Hexagonal NbNi7 from first principles

The starting structure is a calculated one from the Alexandria database (agm005547962).

How was it computed?
The geometry is from r2SCAN (500 eV cutoff) under symmetry constraints. Values from the hybrid HSE06 and PBEsol follow a separate relaxation.

Computing times, on virtual CPUs of a shared AMD EPYC server
Method | k-points | One run
r2SCAN | 9×9×9 | 1.8 min on 1 CPU
PBEsol | 9×9×9 | 48 s on 1 CPU
r2SCAN (second run) | 9×9×9 | 46 s on 1 CPU
HSE06 | 7×7×7 | 53 s on 6 CPUs
PBEsol+DMFT (w2dynamics) | 12×12×12 | not given
One run is the wall time to compute the 8-atom cell from scratch, at fixed geometry with those k-points, plus any analysis of its bands, orbitals and charges, which differs between methods. DMFT's k-points and times are for primitive cells, which can have fewer atoms, and one run covers its bands and all the iterations of its loop.

The properties listed below are for a state with no moment on Ni. HSE06 tends to make a metal's bands too wide and its moments too large, so a GGA is often nearer to measurement. The density of states is a broadened average over interpolated bands, and can be 20% or more from the value at the Fermi level itself.

What does the calculation predict?
Property | Method and value
Formation energy (eV/atom) | r2SCAN gives −0.056, HSE06 gives 0.056, PBEsol gives −0.122
Volume per atom (Å³) | r2SCAN gives 11.25, HSE06 gives 11.21, PBEsol gives 11.15
Bulk modulus (GPa) | r2SCAN gives 226, PBEsol gives 231
Density of states at E_F (states/eV per atom) | r2SCAN gives 1.39, HSE06 gives 0.44, PBEsol gives 1.44
Shear modulus (GPa) | r2SCAN gives 82, PBEsol gives 87
Debye temperature from elasticity (K) | r2SCAN gives 443, PBEsol gives 454

It has no band gap in r2SCAN, and the states at the Fermi level are mainly Ni d. It has none in HSE06 either. Dynamical mean-field theory (PBEsol+DMFT in w2dynamics; U = 3 eV and J = 0.48 eV on Nb d; U = 8.5 eV and J = 0.93 eV on Ni d) describes the paramagnet at 600 K. Such results depend on U and J. The paramagnet is a Fermi liquid. It has a mass enhancement of 1.7 and no large unscreened d moment.

What is known of its stability?
At 0 K, PBEsol finds no imaginary vibration at the zone centre.

Where are the atoms?
The crystal is hexagonal (P-6m2). Its primitive cell in JSON:
{"lattice_angstrom": [[5.0478, 0.0, 0.0], [-2.5239, 4.3715, 0.0], [0.0, 0.0, 4.0769]], "species": ["Ni", "Ni", "Ni", "Ni", "Ni", "Ni", "Ni", "Nb"], "fractional": [[0.3333, 0.6667, 0.5], [0.4981, 0.5019, 0.0], [0.0037, 0.5019, 0.0], [0.4981, 0.9963, 0.0], [0.8272, 0.1728, 0.5], [0.3457, 0.1728, 0.5], [0.8272, 0.6543, 0.5], [0.0, 0.0, 0.0]]}